Trigonal Ba2Cd3Ag from first principles

Ba2Cd3Ag was derived from Ba2Mg3Ag (R-3m) by replacing Mg by Cd.

r2SCAN: meta-GGA DFT (our DFT code), gave the structure
PBEsol: plane-wave DFT (our DFT code), relaxed for itself

Computing times, on virtual CPUs of a shared AMD EPYC server
Method | k-points | One run
r2SCAN (our DFT code) | 8×8×8 | 83 s on 1 CPU
PBEsol (our DFT code) | 8×8×8 | 47 s on 1 CPU
TPSS (VASP) | 8×8×8 | not given
HSE06 (our DFT code) | 7×7×7 | 48 s on 8 CPUs
HSE03+SOC (our DFT code) | 7×7×7 | 2.9 min on 16 CPUs
One run is the wall time to compute the 6-atom cell from scratch, at fixed geometry with those k-points, plus any analysis of its bands, orbitals and charges, which differs between methods.

The plasma energy is the unscreened one, from the bands' slopes on the Fermi surface, which was sampled on a fine grid of its own, and not on the k-mesh. It is not the plasmon's energy, which is shifted by transitions between bands. Among metals that have been measured, Drude fits to optical data mostly come within 10% of such values for simple and noble metals. They are up to about 40% lower for transition metals and their compounds, and lower still for strongly correlated ones. The mean over directions is a root mean square. The product ρλ of resistivity and mean free path follows from the Fermi surface alone, which was sampled on a fine grid of its own, and not on the k-mesh. It assumes one mean free path λ for all electrons, and gives neither ρ nor λ by itself. The smaller it is, the less resistivity a thin film's or wire's surfaces add. As a guide to real films it is rough: among metals that have been measured, fits to resistivity against thickness match it for some, and are larger for most, at times tenfold. The mean over directions is a harmonic one.

Formation energy (eV/atom): r2SCAN gives −0.269, PBEsol gives −0.255
Volume per atom (Å³): r2SCAN gives 29.40, PBEsol gives 27.80
Drude plasma energy (mean over directions), in eV: r2SCAN gives 4.15, PBEsol gives 4.04
Resistivity times mean free path, ρλ (mean over directions), in 10⁻¹⁶ Ω m²: r2SCAN gives 14.1, PBEsol gives 13.1

It has no band gap in r2SCAN, and the states at the Fermi level are mainly Ba d and Cd p. It has none in HSE06 or HSE03+SOC either.

At 0 K, PBEsol finds an imaginary vibration in a supercell of 48 atoms, which may only come from too few k-points.

The crystal is trigonal (R-3m). Its primitive cell in extended XYZ format, in Å:
6
Lattice="3.1051 1.7927 5.2815 -3.1051 1.7927 5.2815 0 -3.5855 5.2815" pbc="T T T"
Cd 0 -1.793 2.641
Cd 1.553 0.896 2.641
Cd -1.553 0.896 2.641
Ag 0 0 0
Ba 0 0 5.936
Ba 0 0 9.909